Relaxed structures: AlB7N8

In AlB7N8, every Al atom was replaced by Sc, In or Sb. Each began in the structure of AlB7N8, and the atoms and the lattice relaxed within its symmetry.

ScB7N8 (P-6m2), unstable to distortion according to a learned potential, relaxed in r2SCAN+D3(BJ) (VASP):
{"group": "P-6m2", "cell": {"a": 2.683, "c": 25.275}, "sites": [["B", "1a", 0, 0, 0], ["B", "2g", 0, 0, 0.1319], ["B", "2g", 0, 0, 0.2636], ["B", "2g", 0, 0, 0.3849], ["N", "1c", "1/3", "2/3", 0], ["N", "1d", "1/3", "2/3", 0.5], ["N", "2h", "1/3", "2/3", 0.2636], ["N", "2i", "2/3", "1/3", 0.1319], ["N", "2i", "2/3", "1/3", 0.3866], ["Sc", "1b", 0, 0, 0.5]]}

InB7N8 (P-6m2), unstable to distortion according to a learned potential, relaxed in r2SCAN+D3(BJ) (VASP):
{"group": "P-6m2", "cell": {"a": 2.744, "c": 26.196}, "sites": [["B", "1a", 0, 0, 0], ["B", "2g", 0, 0, 0.1281], ["B", "2g", 0, 0, 0.2547], ["B", "2g", 0, 0, 0.3752], ["In", "1b", 0, 0, 0.5], ["N", "1c", "1/3", "2/3", 0], ["N", "1d", "1/3", "2/3", 0.5], ["N", "2h", "1/3", "2/3", 0.2548], ["N", "2i", "2/3", "1/3", 0.1281], ["N", "2i", "2/3", "1/3", 0.3763]]}

SbB7N8 (P-6m2), unstable to distortion according to a learned potential, relaxed in r2SCAN+D3(BJ) (VASP):
{"group": "P-6m2", "cell": {"a": 2.774, "c": 25.284}, "sites": [["B", "1a", 0, 0, 0], ["B", "2g", 0, 0, 0.133], ["B", "2g", 0, 0, 0.2656], ["B", "2g", 0, 0, 0.3959], ["N", "1c", "1/3", "2/3", 0], ["N", "1d", "1/3", "2/3", 0.5], ["N", "2h", "1/3", "2/3", 0.2656], ["N", "2i", "2/3", "1/3", 0.133], ["N", "2i", "2/3", "1/3", 0.3925], ["Sb", "1b", 0, 0, 0.5]]}

SbB7N8 (P-6m2), held on the lattice of AlB7N8, relaxed in r2SCAN+D3(BJ) (VASP):
{"group": "P-6m2", "cell": {"a": 2.602, "c": 26.808}, "sites": [["B", "1a", 0, 0, 0], ["B", "2g", 0, 0, 0.1226], ["B", "2g", 0, 0, 0.2452], ["B", "2g", 0, 0, 0.3676], ["N", "1c", "1/3", "2/3", 0], ["N", "1d", "1/3", "2/3", 0.5], ["N", "2h", "1/3", "2/3", 0.2452], ["N", "2i", "2/3", "1/3", 0.1226], ["N", "2i", "2/3", "1/3", 0.3669], ["Sb", "1b", 0, 0, 0.5]]}
